Crystal record: CrCoSi (P63/mmc)

This crystal was modelled from MnCoGe (P63/mmc) by replacing Mn by Cr, then replacing Ge by Si.

VASP relaxed the cell in PBEsol, with PBE PAW potentials (Si, Cr_pv, Co), a 500 eV cutoff, Gaussian smearing of 0.1 eV. That geometry also served for LAK (VASP). A copy was also relaxed with the machine-learned potential PET-OMat-S.

Computing times, on virtual CPUs of a shared Intel Xeon server
Method | k-points | One run
PBEsol (VASP) | 11×11×8 | 1.9 min on 2 CPUs
LAK (VASP) | 11×11×8 | 8.9 min on 2 CPUs
PET-OMat-S | n/a | under 1 s on 1 CPU
One run is the wall time to compute the 6-atom cell from scratch, at fixed geometry with those k-points, plus any analysis of its bands, orbitals and charges, which differs between methods.

Bulk CrCoSi (CrCoSi) was computed with parallel spins. At its relaxed geometry under PBEsol, one antiparallel start ends within 15 meV per magnetic atom, so the true order is left open. The k-mesh alone can make changes of about 3% in the density of states, so its trend here is hardly resolved. A review of the runs doubts the spin moment per atom and density of states from LDA (CP2K), as the run may have ended in a false, metastable or unconverged electronic or spin state.

data_CrCoSi
_symmetry_space_group_name_H-M 'P63/mmc'
_symmetry_Int_Tables_number 194
_cell_length_a 3.958
_cell_length_b 3.958
_cell_length_c 4.893
_cell_angle_alpha 90
_cell_angle_beta 90
_cell_angle_gamma 120
loop_
_atom_site_label
_atom_site_fract_x
_atom_site_fract_y
_atom_site_fract_z
Cr1 0 0 0
Co1 0.6667 0.3333 0.25
Si1 0.3333 0.6667 0.25

Formation energy (eV/atom): PBEsol gives −0.362, PET-OMat-S gives −0.344
Spin moment per atom (μB): PBEsol gives 0.60, LAK gives 1.03
Volume per atom (Å³): PBEsol gives 11.06, PET-OMat-S gives 11.38
Bulk modulus (GPa): PET-OMat-S gives 192

It has no band gap in PBEsol, and the states at the Fermi level are mainly Cr d and Co d. Local-orbital LDA in the program CP2K disagrees on the spin moment per atom, giving 0.00 μB. LDA in the program Quantum ESPRESSO disagrees on the spin moment per atom, giving 0.00 μB.

A sample of this composition has been made, with a cell that fits Pnma (Landrum et al., 1998).

At 0 K, PET-OMat-S finds no imaginary vibration in a supercell of 48 atoms.